Computed properties of Y2ScBiO6 (R3)

Y2ScBiO6 was derived from La2ScBiO6 (R3; itself made from BiFeO3 by substitution) by replacing La by Y.

VASP relaxed the cell in PBEsol, with PBE PAW potentials (O, Sc_sv, Y_sv, Bi_d), a 520 eV cutoff, Gaussian smearing of 0.1 eV. A copy was also relaxed with the machine-learned potential SevenNet-0.

Computing times, on virtual CPUs of a shared server
Method | k-points | One run
PBEsol (VASP) | 6×6×6 | 3 min on 4 CPUs
SevenNet-0 | n/a | under 1 s on 1 CPU
One run is the wall time to compute the 10-atom cell from scratch, at fixed geometry with those k-points, plus any analysis of its bands, orbitals and charges, which differs between methods.

Spin-orbit coupling is left out of the properties listed below, though the crystal holds Bi.

The crystal is trigonal, R3 (No. 146, hexagonal axes), with a = 5.713 Å, c = 14.921 Å. Its sites are O 9b (0.2990, 0.3189, 0.1183), 9b (0.0637, 0.3806, 0.2794); Sc 3a (0, 0, 0.5122); Y 3a (0, 0, 0.2204), 3a (0, 0, 0.7259); Bi 3a (0, 0, 0.0023). Y has 6 O at 2.20 to 2.33 Å; Sc has 6 O at 2.10 to 2.19 Å; Bi has 6 O at 2.30 to 2.47 Å.

Property | PBEsol | SevenNet-0
Band gap (eV) | 3.20 | n/a
Formation energy (eV/atom) | −3.027 | −2.958
Volume per atom (Å³) | 14.06 | 14.70
Bulk modulus (GPa) | n/a | 135
Harmonic-mean electron mass (m_e) | 3.917 | n/a
Harmonic-mean hole mass (m_e) | 5.60 | n/a

In PBEsol the gap is direct; the valence edge is mainly O p; the conduction edge is mainly Bi p and O p.

At 0 K, SevenNet-0 finds no imaginary vibration in a supercell of 80 atoms.